InAl5 (Pmmm)

InAl5 was derived from AgCu5 (Pmmm) by replacing Cu by Al, then replacing Ag by In.

r2SCAN: meta-GGA DFT (our DFT code), gave the structure
HSE06: hybrid DFT (our DFT code), relaxed for itself
PBEsol: plane-wave DFT (our DFT code), relaxed for itself
PET-OMat-S: machine-learned potential, relaxed for itself

Computing times, on virtual CPUs of a shared Intel Xeon server
Method | k-points | One run
r2SCAN (our DFT code) | 13×9×4 | 2.5 min on 1 CPU
r2SCAN (VASP) | 13×9×4 | not given
PBEsol (our DFT code) | 13×9×4 | 83 s on 1 CPU
r2SCAN (our DFT code, second run) | 13×9×4 | 69 s on 1 CPU
MS-B86bl (VASP) | 13×9×4 | not given
HSE06 (our DFT code) | 11×7×3 | 1.7 min on 2 CPUs
PET-OMat-S | n/a | under 1 s on 1 CPU
One run is the wall time to compute the 6-atom cell from scratch, at fixed geometry with those k-points, plus any analysis of its bands, orbitals and charges, which differs between methods.

HSE06 tends to make a metal's bands too wide and its moments too large, so a GGA is often nearer to measurement. The density of states is a broadened average over interpolated bands, and can be 20% or more from the value at the Fermi level itself.

The crystal is orthorhombic (Pmmm). Its primitive cell in POSCAR format:
InAl5
1.0
2.9603 0 0
0 4.0007 0
0 0 8.9665
Al In
5 1
Direct
0 0 0
0 0 0.3057
0 0 0.6943
0.5 0.5 0.1541
0.5 0.5 0.8459
0.5 0.5 0.5

Property | r2SCAN | HSE06 | PBEsol | PET-OMat-S
Formation energy (eV/atom) | 0.095 | 0.075 | 0.070 | 0.077
Volume per atom (Å³) | 17.70 | 18.18 | 17.83 | 18.65
Bulk modulus (GPa) | n/a | n/a | 65 | 56
Density of states at E_F (states/eV per atom) | 0.36 | 0.36 | 0.39 | n/a
Highest phonon at Γ (cm⁻¹) | 316 | n/a | n/a | 305

It has no band gap in r2SCAN, and the states at the Fermi level are mainly Al p and Al s. It has none in HSE06 either. With 17×12×6 k-points in place of 13×9×4, r2SCAN gives a density of states at E_F of 0.40 states/eV per atom.

At 0 K, r2SCAN finds no imaginary vibration at the zone centre, though HSE06 finds almost no stiffness against one strain. In r2SCAN it is unstable against its elements.